Relaxed structures: MgZr3Ti2

In MgZr3Ti2, every Mg atom was replaced by Al or Zn. Each began in the structure of MgZr3Ti2, and the atoms and the lattice relaxed within its symmetry.

MgZr3Ti2 (P4/mmm), relaxed in LDA (VASP):
{"group": "P4/mmm", "cell": {"a": 2.984, "c": 13.335}, "sites": [["Mg", "1a", 0, 0, 0], ["Ti", "2g", 0, 0, 0.3426], ["Zr", "1d", 0.5, 0.5, 0.5], ["Zr", "2h", 0.5, 0.5, 0.19]]}

MgZr3Ti2 (P4/mmm), relaxed in r2SCAN-L (VASP):
{"group": "P4/mmm", "cell": {"a": 3.054, "c": 13.623}, "sites": [["Mg", "1a", 0, 0, 0], ["Ti", "2g", 0, 0, 0.3397], ["Zr", "1d", 0.5, 0.5, 0.5], ["Zr", "2h", 0.5, 0.5, 0.1876]]}

MgZr3Ti2 (P4/mmm), relaxed in r2SCAN+SOC (our DFT code):
{"group": "P4/mmm", "cell": {"a": 3.052, "c": 13.702}, "sites": [["Mg", "1a", 0, 0, 0], ["Ti", "2g", 0, 0, 0.3403], ["Zr", "1d", 0.5, 0.5, 0.5], ["Zr", "2h", 0.5, 0.5, 0.1896]]}

MgZr3Ti2 (P4/mmm), relaxed in HSE06 (our DFT code):
{"group": "P4/mmm", "cell": {"a": 3.051, "c": 13.705}, "sites": [["Mg", "1a", 0, 0, 0], ["Ti", "2g", 0, 0, 0.3399], ["Zr", "1d", 0.5, 0.5, 0.5], ["Zr", "2h", 0.5, 0.5, 0.1906]]}

MgZr3Ti2 (P4/mmm), relaxed in WC (SIESTA):
{"group": "P4/mmm", "cell": {"a": 3.028, "c": 13.482}, "sites": [["Mg", "1a", 0, 0, 0], ["Ti", "2g", 0, 0, 0.3418], ["Zr", "1d", 0.5, 0.5, 0.5], ["Zr", "2h", 0.5, 0.5, 0.1897]]}

AlZr3Ti2 (P4/mmm), relaxed in PBEsol (our DFT code):
{"group": "P4/mmm", "cell": {"a": 3.042, "c": 12.537}, "sites": [["Al", "1a", 0, 0, 0], ["Ti", "2g", 0, 0, 0.3335], ["Zr", "1d", 0.5, 0.5, 0.5], ["Zr", "2h", 0.5, 0.5, 0.164]]}

AlZr3Ti2 (P4/mmm), relaxed in LDA (VASP):
{"group": "P4/mmm", "cell": {"a": 3.015, "c": 12.396}, "sites": [["Al", "1a", 0, 0, 0], ["Ti", "2g", 0, 0, 0.3345], ["Zr", "1d", 0.5, 0.5, 0.5], ["Zr", "2h", 0.5, 0.5, 0.165]]}

AlZr3Ti2 (P4/mmm), relaxed in r2SCAN+SOC (our DFT code):
{"group": "P4/mmm", "cell": {"a": 3.088, "c": 12.624}, "sites": [["Al", "1a", 0, 0, 0], ["Ti", "2g", 0, 0, 0.3313], ["Zr", "1d", 0.5, 0.5, 0.5], ["Zr", "2h", 0.5, 0.5, 0.1624]]}

AlZr3Ti2 (P4/mmm), relaxed in HSE06 (our DFT code):
{"group": "P4/mmm", "cell": {"a": 3.097, "c": 12.54}, "sites": [["Al", "1a", 0, 0, 0], ["Ti", "2g", 0, 0, 0.3292], ["Zr", "1d", 0.5, 0.5, 0.5], ["Zr", "2h", 0.5, 0.5, 0.1621]]}

AlZr3Ti2 (P4/mmm), relaxed in WC (SIESTA):
{"group": "P4/mmm", "cell": {"a": 3.066, "c": 12.447}, "sites": [["Al", "1a", 0, 0, 0], ["Ti", "2g", 0, 0, 0.333], ["Zr", "1d", 0.5, 0.5, 0.5], ["Zr", "2h", 0.5, 0.5, 0.1643]]}

ZnZr3Ti2 (P4/mmm), relaxed in LDA (VASP):
{"group": "P4/mmm", "cell": {"a": 3.007, "c": 12.223}, "sites": [["Ti", "2g", 0, 0, 0.3312], ["Zn", "1a", 0, 0, 0], ["Zr", "1d", 0.5, 0.5, 0.5], ["Zr", "2h", 0.5, 0.5, 0.1614]]}

ZnZr3Ti2 (P4/mmm), relaxed in r2SCAN-L (VASP):
{"group": "P4/mmm", "cell": {"a": 3.11, "c": 12.305}, "sites": [["Ti", "2g", 0, 0, 0.3272], ["Zn", "1a", 0, 0, 0], ["Zr", "1d", 0.5, 0.5, 0.5], ["Zr", "2h", 0.5, 0.5, 0.1588]]}

ZnZr3Ti2 (P4/mmm), relaxed in r2SCAN+SOC (our DFT code):
{"group": "P4/mmm", "cell": {"a": 3.127, "c": 12.161}, "sites": [["Ti", "2g", 0, 0, 0.3264], ["Zn", "1a", 0, 0, 0], ["Zr", "1d", 0.5, 0.5, 0.5], ["Zr", "2h", 0.5, 0.5, 0.1576]]}

ZnZr3Ti2 (P4/mmm), relaxed in HSE06 (our DFT code):
{"group": "P4/mmm", "cell": {"a": 3.115, "c": 12.299}, "sites": [["Ti", "2g", 0, 0, 0.3253], ["Zn", "1a", 0, 0, 0], ["Zr", "1d", 0.5, 0.5, 0.5], ["Zr", "2h", 0.5, 0.5, 0.1591]]}

ZnZr3Ti2 (P4/mmm), relaxed in WC (SIESTA):
{"group": "P4/mmm", "cell": {"a": 3.06, "c": 12.233}, "sites": [["Ti", "2g", 0, 0, 0.3292], ["Zn", "1a", 0, 0, 0], ["Zr", "1d", 0.5, 0.5, 0.5], ["Zr", "2h", 0.5, 0.5, 0.1599]]}

ZnZr3Ti2 (P4/mmm), held on the lattice of MgZr3Ti2, relaxed in r2SCAN (our DFT code):
{"group": "P4/mmm", "cell": {"a": 3.051, "c": 13.708}, "sites": [["Ti", "2g", 0, 0, 0.3256], ["Zn", "1a", 0, 0, 0], ["Zr", "1d", 0.5, 0.5, 0.5], ["Zr", "2h", 0.5, 0.5, 0.1629]]}

ZnZr3Ti2 (P4/mmm), held on the lattice of MgZr3Ti2, relaxed in PBEsol (our DFT code):
{"group": "P4/mmm", "cell": {"a": 3.019, "c": 13.469}, "sites": [["Ti", "2g", 0, 0, 0.3286], ["Zn", "1a", 0, 0, 0], ["Zr", "1d", 0.5, 0.5, 0.5], ["Zr", "2h", 0.5, 0.5, 0.1635]]}

ZnZr3Ti2 (P4/mmm), held on the lattice of MgZr3Ti2, relaxed in LDA (VASP):
{"group": "P4/mmm", "cell": {"a": 2.984, "c": 13.335}, "sites": [["Ti", "2g", 0, 0, 0.3296], ["Zn", "1a", 0, 0, 0], ["Zr", "1d", 0.5, 0.5, 0.5], ["Zr", "2h", 0.5, 0.5, 0.1632]]}

ZnZr3Ti2 (P4/mmm), held on the lattice of MgZr3Ti2, relaxed in r2SCAN+SOC (our DFT code):
{"group": "P4/mmm", "cell": {"a": 3.051, "c": 13.706}, "sites": [["Ti", "2g", 0, 0, 0.3256], ["Zn", "1a", 0, 0, 0], ["Zr", "1d", 0.5, 0.5, 0.5], ["Zr", "2h", 0.5, 0.5, 0.1628]]}

ZnZr3Ti2 (P4/mmm), held on the lattice of MgZr3Ti2, relaxed in HSE06 (our DFT code):
{"group": "P4/mmm", "cell": {"a": 3.05, "c": 13.715}, "sites": [["Ti", "2g", 0, 0, 0.3273], ["Zn", "1a", 0, 0, 0], ["Zr", "1d", 0.5, 0.5, 0.5], ["Zr", "2h", 0.5, 0.5, 0.1699]]}

ZnZr3Ti2 (P4/mmm), held on the lattice of MgZr3Ti2, relaxed in WC (SIESTA):
{"group": "P4/mmm", "cell": {"a": 3.028, "c": 13.487}, "sites": [["Ti", "2g", 0, 0, 0.3269], ["Zn", "1a", 0, 0, 0], ["Zr", "1d", 0.5, 0.5, 0.5], ["Zr", "2h", 0.5, 0.5, 0.1612]]}
